Relaxed structures: TaW6Al

In TaW6Al, every Ta atom was replaced by Ti, Nb or Mo. Each began in the structure of TaW6Al, and the atoms and the lattice relaxed within its symmetry.

TaW6Al (P4/mmm), relaxed in PBEsol (VASP):
{"group": "P4/mmm", "cell": {"a": 4.464, "c": 6.341}, "sites": [["Al", "1d", 0.5, 0.5, 0.5], ["Ta", "1a", 0, 0, 0], ["W", "1b", 0, 0, 0.5], ["W", "1c", 0.5, 0.5, 0], ["W", "4i", 0, 0.5, 0.2479]]}

TiW6Al (P4/mmm), relaxed in PBEsol (VASP):
{"group": "P4/mmm", "cell": {"a": 4.442, "c": 6.286}, "sites": [["Al", "1d", 0.5, 0.5, 0.5], ["Ti", "1a", 0, 0, 0], ["W", "1b", 0, 0, 0.5], ["W", "1c", 0.5, 0.5, 0], ["W", "4i", 0, 0.5, 0.2451]]}

NbW6Al (P4/mmm), relaxed in PBEsol (VASP):
{"group": "P4/mmm", "cell": {"a": 4.459, "c": 6.346}, "sites": [["Al", "1d", 0.5, 0.5, 0.5], ["Nb", "1a", 0, 0, 0], ["W", "1b", 0, 0, 0.5], ["W", "1c", 0.5, 0.5, 0], ["W", "4i", 0, 0.5, 0.2471]]}

MoW6Al (P4/mmm), relaxed in PBEsol (VASP):
{"group": "P4/mmm", "cell": {"a": 4.42, "c": 6.354}, "sites": [["Al", "1d", 0.5, 0.5, 0.5], ["Mo", "1a", 0, 0, 0], ["W", "1b", 0, 0, 0.5], ["W", "1c", 0.5, 0.5, 0], ["W", "4i", 0, 0.5, 0.2452]]}
